Relaxed structures: MgCr2O4

In MgCr2O4, every Cr atom was replaced by Fe or Co. Each began in the structure of MgCr2O4, and the atoms and the lattice relaxed within its symmetry.

MgCr2O4 (Fd-3m), spin-polarized, not the ground state, relaxed in PBE (Quantum ESPRESSO):
{"group": "Fd-3m", "origin": 2, "cell": {"a": 8.425}, "sites": [["Cr", "16c", 0, 0, 0], ["Mg", "8b", 0.125, 0.125, 0.625], ["O", "32e", 0.0118, 0.0118, 0.2382]]}

MgFe2O4 (Fd-3m), spin-polarized, not the ground state, relaxed in PBE (Quantum ESPRESSO):
{"group": "Fd-3m", "origin": 2, "cell": {"a": 8.542}, "sites": [["Fe", "16c", 0, 0, 0], ["Mg", "8b", 0.125, 0.125, 0.625], ["O", "32e", 0.0097, 0.0097, 0.2403]]}
